Relaxed structures: Nb3Ag

One point defect at a time was put into Nb3Ag: Nb vacancy (site 1 of 2); Ag-on-Nb antisite (site 1 of 2); Ag vacancy. The perfect cell has 32 atoms. Its lattice was held, and the atoms relaxed.

Nb3Ag (P2/m), relaxed in r2SCAN+D3(BJ):
{"group": "P2/m", "cell": {"a": 2.681, "b": 4.715, "c": 5.589, "beta": 99.43}, "sites": [["Ag", "1g", 0.5, 0, 0.5], ["Nb", "1a", 0, 0, 0], ["Nb", "2n", 0.234, 0.5, 0.7623]]}

A neutral Nb vacancy (site 1 of 2) in Nb3Ag (P2/m), 32-atom cell, relaxed in r2SCAN:
{"group": "C2/m", "cell": {"a": 14.258, "b": 9.495, "c": 10.779, "beta": 128.82}, "sites": [["Ag", "4i", 0.2405, 0, 0.1236], ["Ag", "4i", 0.2451, 0.5, 0.3644], ["Ag", "4i", 0.2469, 0.5, 0.6162], ["Ag", "4i", 0.2498, 0, 0.8809], ["Nb", "2b", 0, 0.5, 0], ["Nb", "2c", 0, 0, 0.5], ["Nb", "2d", 0, 0.5, 0.5], ["Nb", "4i", 0.001, 0, 0.2494], ["Nb", "4i", 0.0028, 0.5, 0.7521], ["Nb", "8j", 0.1148, 0.2425, 0.1727], ["Nb", "8j", 0.1187, 0.2475, 0.4255], ["Nb", "8j", 0.1191, 0.2498, 0.9267], ["Nb", "8j", 0.1194, 0.2491, 0.6776]]}

A neutral Nb vacancy (site 1 of 2) in Nb3Ag (P2/m), 32-atom cell, relaxed in PBEsol:
{"group": "C2/m", "cell": {"a": 14.129, "b": 9.381, "c": 10.737, "beta": 129.04}, "sites": [["Ag", "4i", 0.2401, 0, 0.124], ["Ag", "4i", 0.2445, 0.5, 0.3634], ["Ag", "4i", 0.2466, 0.5, 0.6154], ["Ag", "4i", 0.2498, 0.5, 0.1183], ["Nb", "2b", 0, 0.5, 0], ["Nb", "2c", 0, 0, 0.5], ["Nb", "2d", 0, 0.5, 0.5], ["Nb", "4i", 0.0009, 0, 0.2494], ["Nb", "4i", 0.0031, 0.5, 0.7524], ["Nb", "8j", 0.115, 0.2419, 0.1727], ["Nb", "8j", 0.1191, 0.2474, 0.4256], ["Nb", "8j", 0.1196, 0.2491, 0.9268], ["Nb", "8j", 0.1204, 0.249, 0.6778]]}

A neutral Ag-on-Nb antisite (site 1 of 2) in Nb3Ag (P2/m), 32-atom cell, relaxed in r2SCAN:
{"group": "C2/m", "cell": {"a": 14.258, "b": 9.495, "c": 10.779, "beta": 128.82}, "sites": [["Ag", "2a", 0, 0, 0], ["Ag", "4i", 0.2475, 0, 0.1279], ["Ag", "4i", 0.2478, 0.5, 0.1182], ["Ag", "4i", 0.2488, 0.5, 0.6199], ["Ag", "4i", 0.249, 0.5, 0.3704], ["Nb", "2b", 0, 0.5, 0], ["Nb", "2c", 0, 0, 0.5], ["Nb", "2d", 0, 0.5, 0.5], ["Nb", "4i", 0.0026, 0, 0.2627], ["Nb", "4i", 0.0042, 0.5, 0.7533], ["Nb", "8j", 0.118, 0.2457, 0.927], ["Nb", "8j", 0.1187, 0.253, 0.1815], ["Nb", "8j", 0.1192, 0.2507, 0.4287], ["Nb", "8j", 0.1205, 0.2481, 0.6799]]}

A neutral Ag-on-Nb antisite (site 1 of 2) in Nb3Ag (P2/m), 32-atom cell, relaxed in PBEsol:
{"group": "C2/m", "cell": {"a": 14.129, "b": 9.381, "c": 10.737, "beta": 129.04}, "sites": [["Ag", "2a", 0, 0, 0], ["Ag", "4i", 0.2478, 0.5, 0.118], ["Ag", "4i", 0.2478, 0, 0.1284], ["Ag", "4i", 0.2486, 0.5, 0.6197], ["Ag", "4i", 0.2491, 0.5, 0.3704], ["Nb", "2b", 0, 0.5, 0], ["Nb", "2c", 0, 0, 0.5], ["Nb", "2d", 0, 0.5, 0.5], ["Nb", "4i", 0.0028, 0, 0.2625], ["Nb", "4i", 0.0038, 0.5, 0.7531], ["Nb", "8j", 0.1183, 0.2453, 0.9272], ["Nb", "8j", 0.1193, 0.2528, 0.1816], ["Nb", "8j", 0.1198, 0.2506, 0.4288], ["Nb", "8j", 0.1209, 0.2482, 0.6799]]}

A neutral Ag vacancy in Nb3Ag (P2/m), 32-atom cell, relaxed in r2SCAN:
{"group": "C2/m", "cell": {"a": 14.258, "b": 9.495, "c": 10.779, "beta": 128.82}, "sites": [["Ag", "2a", 0, 0, 0], ["Ag", "2b", 0, 0.5, 0], ["Ag", "2c", 0, 0, 0.5], ["Ag", "4i", 0.0004, 0.5, 0.268], ["Ag", "4i", 0.0032, 0, 0.2513], ["Nb", "4i", 0.2402, 0.5, 0.6217], ["Nb", "4i", 0.2452, 0, 0.1172], ["Nb", "4i", 0.2471, 0.5, 0.3733], ["Nb", "4i", 0.2474, 0, 0.8697], ["Nb", "8j", 0.1305, 0.2542, 0.9443], ["Nb", "8j", 0.1305, 0.2561, 0.6936], ["Nb", "8j", 0.1315, 0.2495, 0.1958], ["Nb", "8j", 0.1324, 0.2449, 0.4463]]}

A neutral Ag vacancy in Nb3Ag (P2/m), 32-atom cell, relaxed in PBEsol:
{"group": "C2/m", "cell": {"a": 14.129, "b": 9.381, "c": 10.737, "beta": 129.04}, "sites": [["Ag", "2a", 0, 0, 0], ["Ag", "2b", 0, 0.5, 0], ["Ag", "2c", 0, 0, 0.5], ["Ag", "4i", 0.0005, 0.5, 0.2679], ["Ag", "4i", 0.0035, 0, 0.2514], ["Nb", "4i", 0.2403, 0.5, 0.6215], ["Nb", "4i", 0.2454, 0, 0.1171], ["Nb", "4i", 0.2467, 0, 0.8687], ["Nb", "4i", 0.2471, 0.5, 0.3732], ["Nb", "8j", 0.1295, 0.2566, 0.6933], ["Nb", "8j", 0.13, 0.2542, 0.9446], ["Nb", "8j", 0.1312, 0.2495, 0.196], ["Nb", "8j", 0.1319, 0.2452, 0.4462]]}

A neutral Ag vacancy in Nb3Ag (P2/m), 32-atom cell, relaxed in r2SCAN+D3(BJ):
{"group": "C2/m", "cell": {"a": 14.166, "b": 9.429, "c": 10.725, "beta": 128.89}, "sites": [["Ag", "2a", 0, 0, 0], ["Ag", "2b", 0, 0.5, 0], ["Ag", "2c", 0, 0, 0.5], ["Ag", "4i", 0.0004, 0.5, 0.2681], ["Ag", "4i", 0.0034, 0, 0.2514], ["Nb", "4i", 0.2396, 0.5, 0.6214], ["Nb", "4i", 0.2452, 0, 0.117], ["Nb", "4i", 0.2471, 0.5, 0.3732], ["Nb", "4i", 0.2471, 0, 0.8693], ["Nb", "8j", 0.1298, 0.2566, 0.6931], ["Nb", "8j", 0.13, 0.2543, 0.9441], ["Nb", "8j", 0.1312, 0.2495, 0.1958], ["Nb", "8j", 0.1319, 0.2449, 0.446]]}
